Cd5ZnS2Te4 (Cm)

The starting structure is that of CdTe (F-43m), with 1/6 of the Cd replaced by Zn and 1/3 of the Te replaced by S in one ordered arrangement.

VASP relaxed the cell in HSE06, with PBE PAW potentials (S, Zn, Cd, Te_GW), a 450 eV cutoff, Gaussian smearing of 0.02 eV, 25% exact exchange screened at 0.2 1/Å, and energies, forces and stresses corrected to twice the k-points along each axis by r2SCAN's change. A copy was also relaxed with r2SCAN (VASP).

Computing times, on virtual CPUs of a shared AMD EPYC server
Method | k-points | One run
HSE06 (VASP) | 3×2×3 | 8.3 min on 16 CPUs
r2SCAN (VASP) | 6×4×6 | 3.9 min on 16 CPUs
SCAN (VASP) | 6×4×6 | 12 min on 12 CPUs
MN15 (VASP) | 3×2×3 | 4.6 min on 16 CPUs
One run is the wall time to compute the 12-atom cell from scratch, at fixed geometry with those k-points, plus any analysis of its bands, orbitals and charges, which differs between methods. Semilocal runs correct the energies, forces and stresses of HSE06 (VASP) for a coarse k-mesh, and a single run's time leaves them out.

Spin-orbit coupling is left out of the properties listed below, though the crystal holds Te. The formation energy's elemental references include the S8 molecule. The HSE06 k-mesh is coarse, which can put its gap about 0.1 eV off.

{"space_group": "Cm (No. 8)", "abc_angstrom": [22.891, 4.432, 7.707], "angles": [90, 109.62, 90], "sites": [["S", "2a", 0.8768, 0, 0.8836], ["S", "2a", 0.045, 0, 0.3754], ["Zn", "2a", 0.1544, 0, 0.4809], ["Cd", "2a", 0.9961, 0, 0.018], ["Cd", "2a", 0.5081, 0, 0.4878], ["Cd", "2a", 0.3362, 0, 0.9788], ["Cd", "2a", 0.8372, 0, 0.5298], ["Cd", "2a", 0.6697, 0, 0.0091], ["Te", "2a", 0.377, 0, 0.3705], ["Te", "2a", 0.7041, 0, 0.3923], ["Te", "2a", 0.206, 0, 0.8486], ["Te", "2a", 0.5393, 0, 0.8751]]}

Property | Method and value
Band gap (eV) | HSE06 gives 1.38, r2SCAN gives 0.96
Formation energy (eV/atom) | HSE06 gives −0.621, r2SCAN gives −0.620
Volume per atom (Å³) | HSE06 gives 30.69, r2SCAN gives 30.54

In HSE06 the gap is direct; the valence edge is mainly Te p; the conduction edge is mainly Cd s and Te s. MN15 typically makes a semiconductor's gap 1.1 eV too wide. The hybrid MN15 in the program VASP disagrees on the band gap, giving 2.32 eV. Local-orbital LDA in the program GPAW disagrees on the band gap, giving 0.30 eV.

At 0 K, the machine-learned potential PET-OMat-S finds no imaginary vibration in a supercell of 24 atoms.